Relaxed structures: BiSeI

One point defect at a time was put into BiSeI: I-on-Se antisite; I vacancy; Bi vacancy. The perfect cell has 24 atoms. Its lattice was held, and the atoms relaxed.

BiSeI (Pnma), relaxed in PBE+D3(BJ) (VASP):
{"group": "Pnma", "cell": {"a": 8.658, "b": 4.208, "c": 10.512}, "sites": [["Bi", "4c", 0.1339, 0.25, 0.1285], ["I", "4c", 0.0143, 0.25, 0.6707], ["Se", "4c", 0.1709, 0.75, 0.9464]]}

A neutral I-on-Se antisite in BiSeI (Pnma), 24-atom cell, relaxed in PBE+D3(BJ) (VASP):
24
Lattice="0 -8.4158 0 8.6577 0 0 0 4.2079 10.5125" pbc="T T T"
Se 1.491 -3.156 0.524
I 1.585 -7.364 0.661
Bi 7.128 -7.364 1.394
Bi 7.503 -3.156 1.358
I 4.506 -5.231 1.827
I 4.506 -1.081 1.827
I 0.104 -5.25 3.463
I 0.104 -1.062 3.463
Bi 3.089 -3.156 3.934
Bi 3.17 1.052 3.993
Se 5.769 -3.156 4.678
Se 5.836 1.052 4.693
Se 2.862 -5.266 5.858
Se 2.862 -1.046 5.858
Bi 5.524 -5.232 6.601
Bi 5.524 -1.08 6.601
I 8.566 -3.156 7.027
I 8.561 1.052 6.999
I 4.269 -3.156 8.678
I 4.23 1.052 8.721
Bi 1.156 -0.951 9.045
Bi 1.156 3.055 9.045
Se 7.196 -1.074 9.952
Se 7.196 3.178 9.952

A neutral I vacancy in BiSeI (Pnma), 24-atom cell, relaxed in PBE+D3(BJ) (VASP):
23
Lattice="0 -8.4158 0 8.6577 0 0 0 4.2079 10.5125" pbc="T T T"
Se 1.434 -7.364 0.547
Se 1.554 -3.156 0.485
Bi 7.439 -7.364 1.331
Bi 7.574 -3.156 1.342
I 4.478 -5.225 1.822
I 4.478 -1.087 1.822
I 0.133 -5.269 3.432
I 0.133 -1.042 3.432
Bi 3.134 1.052 3.903
Bi 3.211 -3.156 4.004
Se 5.811 1.052 4.611
Se 5.805 -3.156 4.863
Se 2.859 -5.34 5.88
Se 2.859 -0.971 5.88
Bi 5.512 -5.412 6.627
Bi 5.512 -0.9 6.627
I 8.553 -3.156 7.006
I 8.517 1.052 6.998
I 4.168 -3.156 8.706
Bi 1.119 -1.094 9.128
Bi 1.119 3.198 9.128
Se 7.142 -1.037 9.929
Se 7.142 3.141 9.929

A neutral Bi vacancy in BiSeI (Pnma), 24-atom cell, spin-polarized, relaxed in PBE+D3(BJ) (VASP):
23
Lattice="0 -8.4158 0 8.6577 0 0 0 4.2079 10.5125" pbc="T T T"
Se 1.426 -3.122 0.483
Se 1.37 -7.39 0.58
Bi 7.439 -3.034 1.302
Bi 7.53 -7.162 1.592
I 4.225 -5.172 1.694
I 4.538 -1.001 1.675
I 0.058 -1.081 3.517
I 8.597 -5.222 3.572
Bi 3.146 -3.06 3.918
Bi 3.101 1.079 3.878
Se 5.757 -3.107 4.66
Se 5.716 1.073 4.651
Se 2.727 -5.22 5.757
Se 2.795 -0.99 5.836
Bi 5.38 -5.242 6.56
Bi 5.469 -1.02 6.652
I 8.325 0.923 7.045
I 8.327 -3.347 7.264
I 4.158 -3.127 8.667
I 4.247 1.109 8.689
Bi 1.009 -1.236 9.072
Se 0.114 2.731 9.845
Se 7.089 -1.045 10.05
